Relaxed structures: Ir2PtNi

Biaxial strain was applied to Ir2PtNi in the (001) plane. Positive strain is tensile. The atoms and the rest of the lattice relaxed, so that the only stress is the imposed one.

Ir2PtNi (I-4m2), relaxed in AM05 (VASP):
{"group": "I-4m2", "cell": {"a": 3.763, "c": 7.536}, "sites": [["Ir", "2b", 0, 0, 0.5], ["Ir", "2c", 0, 0.5, 0.25], ["Ni", "2d", 0, 0.5, 0.75], ["Pt", "2a", 0, 0, 0]]}

Ir2PtNi (I-4m2), relaxed in rMS-RPBEl (VASP):
{"group": "I-4m2", "cell": {"a": 3.768, "c": 7.553}, "sites": [["Ir", "2b", 0, 0, 0.5], ["Ir", "2c", 0, 0.5, 0.25], ["Ni", "2d", 0, 0.5, 0.75], ["Pt", "2a", 0, 0, 0]]}

Ir2PtNi (I-4m2), relaxed in HSEsol (our DFT code):
{"group": "I-4m2", "cell": {"a": 3.737, "c": 7.525}, "sites": [["Ir", "2b", 0, 0, 0.5], ["Ir", "2c", 0, 0.5, 0.25], ["Ni", "2d", 0, 0.5, 0.75], ["Pt", "2a", 0, 0, 0]]}

Ir2PtNi (I-4m2), relaxed in vdW-DF-cx (SIESTA):
{"group": "I-4m2", "cell": {"a": 3.781, "c": 7.586}, "sites": [["Ir", "2b", 0, 0, 0.5], ["Ir", "2c", 0, 0.5, 0.25], ["Ni", "2d", 0, 0.5, 0.75], ["Pt", "2a", 0, 0, 0]]}

Ir2PtNi (I-4m2), -0.75% biaxial strain in the (001) plane, relaxed in r2SCAN (our DFT code):
{"group": "I-4m2", "cell": {"a": 3.758, "c": 7.638}, "sites": [["Ir", "2b", 0, 0, 0.5], ["Ir", "2c", 0, 0.5, 0.25], ["Ni", "2d", 0, 0.5, 0.75], ["Pt", "2a", 0, 0, 0]]}

Ir2PtNi (I-4m2), -0.75% biaxial strain in the (001) plane, relaxed in PBEsol (our DFT code):
{"group": "I-4m2", "cell": {"a": 3.743, "c": 7.606}, "sites": [["Ir", "2b", 0, 0, 0.5], ["Ir", "2c", 0, 0.5, 0.25], ["Ni", "2d", 0, 0.5, 0.75], ["Pt", "2a", 0, 0, 0]]}

Ir2PtNi (I-4m2), -0.75% biaxial strain in the (001) plane, relaxed in AM05 (VASP):
{"group": "I-4m2", "cell": {"a": 3.735, "c": 7.59}, "sites": [["Ir", "2b", 0, 0, 0.5], ["Ir", "2c", 0, 0.5, 0.25], ["Ni", "2d", 0, 0.5, 0.75], ["Pt", "2a", 0, 0, 0]]}

Ir2PtNi (I-4m2), -0.75% biaxial strain in the (001) plane, relaxed in rMS-RPBEl (VASP):
{"group": "I-4m2", "cell": {"a": 3.739, "c": 7.605}, "sites": [["Ir", "2b", 0, 0, 0.5], ["Ir", "2c", 0, 0.5, 0.25], ["Ni", "2d", 0, 0.5, 0.75], ["Pt", "2a", 0, 0, 0]]}

Ir2PtNi (I-4m2), -0.75% biaxial strain in the (001) plane, relaxed in HSE06 (our DFT code):
{"group": "I-4m2", "cell": {"a": 3.735, "c": 7.633}, "sites": [["Ir", "2b", 0, 0, 0.5], ["Ir", "2c", 0, 0.5, 0.25], ["Ni", "2d", 0, 0.5, 0.75], ["Pt", "2a", 0, 0, 0]]}

Ir2PtNi (I-4m2), -0.75% biaxial strain in the (001) plane, relaxed in vdW-DF-cx (SIESTA):
{"group": "I-4m2", "cell": {"a": 3.752, "c": 7.643}, "sites": [["Ir", "2b", 0, 0, 0.5], ["Ir", "2c", 0, 0.5, 0.25], ["Ni", "2d", 0, 0.5, 0.75], ["Pt", "2a", 0, 0, 0]]}

Ir2PtNi (I-4m2), +0.75% biaxial strain in the (001) plane, relaxed in r2SCAN (our DFT code):
{"group": "I-4m2", "cell": {"a": 3.815, "c": 7.531}, "sites": [["Ir", "2b", 0, 0, 0.5], ["Ir", "2c", 0, 0.5, 0.25], ["Ni", "2d", 0, 0.5, 0.75], ["Pt", "2a", 0, 0, 0]]}

Ir2PtNi (I-4m2), +0.75% biaxial strain in the (001) plane, relaxed in PBEsol (our DFT code):
{"group": "I-4m2", "cell": {"a": 3.8, "c": 7.498}, "sites": [["Ir", "2b", 0, 0, 0.5], ["Ir", "2c", 0, 0.5, 0.25], ["Ni", "2d", 0, 0.5, 0.75], ["Pt", "2a", 0, 0, 0]]}

Ir2PtNi (I-4m2), +0.75% biaxial strain in the (001) plane, relaxed in AM05 (VASP):
{"group": "I-4m2", "cell": {"a": 3.791, "c": 7.483}, "sites": [["Ir", "2b", 0, 0, 0.5], ["Ir", "2c", 0, 0.5, 0.25], ["Ni", "2d", 0, 0.5, 0.75], ["Pt", "2a", 0, 0, 0]]}

Ir2PtNi (I-4m2), +0.75% biaxial strain in the (001) plane, relaxed in rMS-RPBEl (VASP):
{"group": "I-4m2", "cell": {"a": 3.796, "c": 7.501}, "sites": [["Ir", "2b", 0, 0, 0.5], ["Ir", "2c", 0, 0.5, 0.25], ["Ni", "2d", 0, 0.5, 0.75], ["Pt", "2a", 0, 0, 0]]}

Ir2PtNi (I-4m2), +0.75% biaxial strain in the (001) plane, relaxed in HSE06 (our DFT code):
{"group": "I-4m2", "cell": {"a": 3.792, "c": 7.528}, "sites": [["Ir", "2b", 0, 0, 0.5], ["Ir", "2c", 0, 0.5, 0.25], ["Ni", "2d", 0, 0.5, 0.75], ["Pt", "2a", 0, 0, 0]]}

Ir2PtNi (I-4m2), +0.75% biaxial strain in the (001) plane, relaxed in vdW-DF-cx (SIESTA):
{"group": "I-4m2", "cell": {"a": 3.809, "c": 7.523}, "sites": [["Ir", "2b", 0, 0, 0.5], ["Ir", "2c", 0, 0.5, 0.25], ["Ni", "2d", 0, 0.5, 0.75], ["Pt", "2a", 0, 0, 0]]}

Ir2PtNi (I-4m2), +1.5% biaxial strain in the (001) plane, relaxed in r2SCAN (our DFT code):
{"group": "I-4m2", "cell": {"a": 3.843, "c": 7.477}, "sites": [["Ir", "2b", 0, 0, 0.5], ["Ir", "2c", 0, 0.5, 0.25], ["Ni", "2d", 0, 0.5, 0.75], ["Pt", "2a", 0, 0, 0]]}

Ir2PtNi (I-4m2), +1.5% biaxial strain in the (001) plane, relaxed in PBEsol (our DFT code):
{"group": "I-4m2", "cell": {"a": 3.828, "c": 7.444}, "sites": [["Ir", "2b", 0, 0, 0.5], ["Ir", "2c", 0, 0.5, 0.25], ["Ni", "2d", 0, 0.5, 0.75], ["Pt", "2a", 0, 0, 0]]}

Ir2PtNi (I-4m2), +1.5% biaxial strain in the (001) plane, relaxed in AM05 (VASP):
{"group": "I-4m2", "cell": {"a": 3.819, "c": 7.429}, "sites": [["Ir", "2b", 0, 0, 0.5], ["Ir", "2c", 0, 0.5, 0.25], ["Ni", "2d", 0, 0.5, 0.75], ["Pt", "2a", 0, 0, 0]]}

Ir2PtNi (I-4m2), +1.5% biaxial strain in the (001) plane, relaxed in rMS-RPBEl (VASP):
{"group": "I-4m2", "cell": {"a": 3.824, "c": 7.449}, "sites": [["Ir", "2b", 0, 0, 0.5], ["Ir", "2c", 0, 0.5, 0.25], ["Ni", "2d", 0, 0.5, 0.75], ["Pt", "2a", 0, 0, 0]]}

Ir2PtNi (I-4m2), +1.5% biaxial strain in the (001) plane, relaxed in HSE06 (our DFT code):
{"group": "I-4m2", "cell": {"a": 3.82, "c": 7.474}, "sites": [["Ir", "2b", 0, 0, 0.5], ["Ir", "2c", 0, 0.5, 0.25], ["Ni", "2d", 0, 0.5, 0.75], ["Pt", "2a", 0, 0, 0]]}

Ir2PtNi (I-4m2), +1.5% biaxial strain in the (001) plane, relaxed in HSEsol (our DFT code):
{"group": "I-4m2", "cell": {"a": 3.793, "c": 7.419}, "sites": [["Ir", "2b", 0, 0, 0.5], ["Ir", "2c", 0, 0.5, 0.25], ["Ni", "2d", 0, 0.5, 0.75], ["Pt", "2a", 0, 0, 0]]}

Ir2PtNi (I-4m2), +1.5% biaxial strain in the (001) plane, relaxed in vdW-DF-cx (SIESTA):
{"group": "I-4m2", "cell": {"a": 3.837, "c": 7.464}, "sites": [["Ir", "2b", 0, 0, 0.5], ["Ir", "2c", 0, 0.5, 0.25], ["Ni", "2d", 0, 0.5, 0.75], ["Pt", "2a", 0, 0, 0]]}

Ir2PtNi (I-4m2), +1.5% biaxial strain in the (001) plane, other dimensions held, relaxed in r2SCAN (our DFT code):
{"group": "I-4m2", "cell": {"a": 3.843, "c": 7.585}, "sites": [["Ir", "2b", 0, 0, 0.5], ["Ir", "2c", 0, 0.5, 0.25], ["Ni", "2d", 0, 0.5, 0.75], ["Pt", "2a", 0, 0, 0]]}

Ir2PtNi (I-4m2), +1.5% biaxial strain in the (001) plane, other dimensions held, relaxed in PBEsol (our DFT code):
{"group": "I-4m2", "cell": {"a": 3.828, "c": 7.552}, "sites": [["Ir", "2b", 0, 0, 0.5], ["Ir", "2c", 0, 0.5, 0.25], ["Ni", "2d", 0, 0.5, 0.75], ["Pt", "2a", 0, 0, 0]]}

Ir2PtNi (I-4m2), +1.5% biaxial strain in the (001) plane, other dimensions held, relaxed in AM05 (VASP):
{"group": "I-4m2", "cell": {"a": 3.819, "c": 7.536}, "sites": [["Ir", "2b", 0, 0, 0.5], ["Ir", "2c", 0, 0.5, 0.25], ["Ni", "2d", 0, 0.5, 0.75], ["Pt", "2a", 0, 0, 0]]}

Ir2PtNi (I-4m2), +1.5% biaxial strain in the (001) plane, other dimensions held, relaxed in rMS-RPBEl (VASP):
{"group": "I-4m2", "cell": {"a": 3.824, "c": 7.553}, "sites": [["Ir", "2b", 0, 0, 0.5], ["Ir", "2c", 0, 0.5, 0.25], ["Ni", "2d", 0, 0.5, 0.75], ["Pt", "2a", 0, 0, 0]]}

Ir2PtNi (I-4m2), +1.5% biaxial strain in the (001) plane, other dimensions held, relaxed in HSE06 (our DFT code):
{"group": "I-4m2", "cell": {"a": 3.82, "c": 7.58}, "sites": [["Ir", "2b", 0, 0, 0.5], ["Ir", "2c", 0, 0.5, 0.25], ["Ni", "2d", 0, 0.5, 0.75], ["Pt", "2a", 0, 0, 0]]}

Ir2PtNi (I-4m2), +1.5% biaxial strain in the (001) plane, other dimensions held, relaxed in vdW-DF-cx (SIESTA):
{"group": "I-4m2", "cell": {"a": 3.837, "c": 7.586}, "sites": [["Ir", "2b", 0, 0, 0.5], ["Ir", "2c", 0, 0.5, 0.25], ["Ni", "2d", 0, 0.5, 0.75], ["Pt", "2a", 0, 0, 0]]}
